Hexagonal NaCaP from first principles

NaCaP was modelled from LiCaP (P-62m; itself made from CaAgP by substitution) by replacing Li by Na.

How was it computed?
The geometry is from r2SCAN (VASP, 520 eV cutoff) under symmetry constraints. Single-point runs followed with G0W0@PBE (VASP). Values from PBEsol (VASP) and the machine-learned potential PET-OMAD-S+D3(BJ) follow a separate relaxation.

Computing times, on virtual CPUs of a shared Intel Xeon server
Method | k-points | One run
r2SCAN (VASP) | 5×5×7 | not given
r2SCAN (GPAW) | 5×5×7 | 11 min on 6 CPUs
PBEsol (VASP) | 5×5×7 | not given
HSE06@PBE (GPAW) | 3×3×4 | 3.5 min on 2 CPUs
G0W0@PBE (VASP) | 2×2×3 | not given
PET-OMAD-S+D3(BJ) | n/a | under 1 s on 1 CPU
One run is the wall time to compute the 9-atom cell from scratch, at fixed geometry with those k-points, plus any analysis of its bands, orbitals and charges, which differs between methods.

The G0W0@PBE gap is rough, as its k-mesh is coarse. The formation energy's elemental references include orthorhombic P.

Where are the atoms?
The crystal is hexagonal (P-62m). Its primitive cell in fractional coordinates:
a, b, c = 7.394, 7.394, 4.305 Å; α, β, γ = 90°, 90°, 120°
Na 0.7565 0.7565 0
Na 0 0.2435 0
Na 0.2435 0 0
P 0 0 0.5
P 0.3333 0.6667 0
P 0.6667 0.3333 0
Ca 0.4139 0.4139 0.5
Ca 0 0.5861 0.5
Ca 0.5861 0 0.5

What does the calculation predict?
Property | r2SCAN | G0W0@PBE | PBEsol | PET-OMAD-S+D3(BJ)
Band gap (eV) | 1.75 | 2.30 | 1.28 | n/a
Formation energy (eV/atom) | −0.968 | n/a | −0.800 | −0.879
Volume per atom (Å³) | 22.65 | n/a | 22.23 | 20.99
Bulk modulus (GPa) | n/a | n/a | 45 | 49
Harmonic-mean electron mass (m_e) | 0.322 | n/a | 0.257 | n/a
Harmonic-mean hole mass (m_e) | 0.53 | n/a | 0.44 | n/a

In r2SCAN the gap is direct; the valence edge is mainly P p; the conduction edge is mainly Ca d.

What is known of its stability?
At 0 K, PBEsol finds no imaginary vibration at the zone centre.